Crystal record: NbRe2O9 (P4/mmm)

This crystal was built from WRe2O9 (P4/mmm; itself made from ReO3 by substitution) by replacing W by Mo, then replacing Mo by Nb.

Method
Structure relaxed by PBEsol in the program GPAW. Relaxed separately: the machine-learned potential MACE-MPA-0, r2SCAN (VASP) and PBE (VASP).

Computing times, on virtual CPUs of a shared server
Method | k-points | One run
PBEsol (GPAW) | 9×9×3 | 2.5 min on 6 CPUs
PBE (VASP) | 9×9×3 | not given
r2SCAN (VASP) | 9×9×3 | not given
MACE-MPA-0 | n/a | under 1 s on 1 CPU
One run is the wall time to compute the 12-atom cell from scratch, at fixed geometry with those k-points, plus any analysis of its bands, orbitals and charges, which differs between methods.

A machine-learned potential finds that this structure, once disturbed, distorts and gains at least 15 meV per atom.

Structure
{"space_group": "P4/mmm (No. 123)", "abc_angstrom": [3.786, 3.786, 11.47], "angles": [90, 90, 90], "sites": [["O", "2g", 0, 0, 0.179], ["O", "2f", 0, 0.5, 0], ["O", "1b", 0, 0, 0.5], ["O", "4i", 0, 0.5, 0.339], ["Nb", "1a", 0, 0, 0], ["Re", "2g", 0, 0, 0.3349]]}

Properties
Property | Method and value
Formation energy (eV/atom) | PBEsol gives −1.906, r2SCAN gives −1.863, PBE gives −1.823
Volume per atom (Å³) | PBEsol gives 13.70, MACE-MPA-0 gives 14.38, r2SCAN gives 14.07, PBE gives 14.19

It has no band gap in PBEsol, and the states at the Fermi level are mainly Re d and O p.

Stability
At 0 K, PBEsol in the program VASP finds it unstable, with imaginary vibration at the zone centre (down to 145i cm⁻¹).